Relaxed structures: YScInN3

One point defect at a time was put into YScInN3: Sc vacancy; Sc-on-In antisite; H interstitial. The perfect cell has 24 atoms. Its lattice was held, and the atoms relaxed.

A neutral Sc-on-In antisite in YScInN3 (P3m1), 24-atom cell, relaxed in PBE:
{"group": "P3m1", "cell": {"a": 6.711, "c": 8.042}, "sites": [["In", "3d", 0.5, 0.0001, 0.3288], ["N", "1a", 0, 0, 0.8441], ["N", "1b", "1/3", "2/3", 0.4926], ["N", "1c", "2/3", "1/3", 0.1587], ["N", "3d", 0.1625, 0.325, 0.1567], ["N", "3d", 0.3232, 0.1616, 0.4936], ["N", "3d", 0.5002, 0.0003, 0.8444], ["Sc", "1a", 0, 0, 0.3285], ["Sc", "1b", "1/3", "2/3", 0.0083], ["Sc", "3d", 0.3322, 0.1661, 0.0074], ["Y", "1c", "2/3", "1/3", 0.6679], ["Y", "3d", 0.1665, 0.3329, 0.6692]]}

A neutral H interstitial in YScInN3 (P3m1), 24-atom cell, relaxed in PBE:
25
Lattice="6.7108 0 0 -3.3554 5.8118 0 0 0 8.0416" pbc="T T T"
N 1.671 1.05 1.157
N 5.04 1.05 1.157
N 0 3.943 1.157
N 3.355 3.952 1.172
In 0 2.015 2.528
In 3.355 1.999 2.555
In -1.664 4.929 2.554
In 1.664 4.929 2.554
N 0 0.085 3.879
N 3.355 0.077 3.889
N -1.671 2.98 3.879
N 1.671 2.98 3.879
Y 1.695 1.036 5.275
Y 5.016 1.036 5.275
Y 0 3.971 5.275
Y 3.355 3.952 5.253
N 0 2.015 6.674
N 3.355 2.037 6.71
N -1.697 4.909 6.71
N 1.697 4.909 6.71
H 0 2.015 7.72
Sc 3.355 0.077 7.998
Sc 1.784 3.045 8
Sc 4.927 3.045 8
Sc 3.355 5.767 8
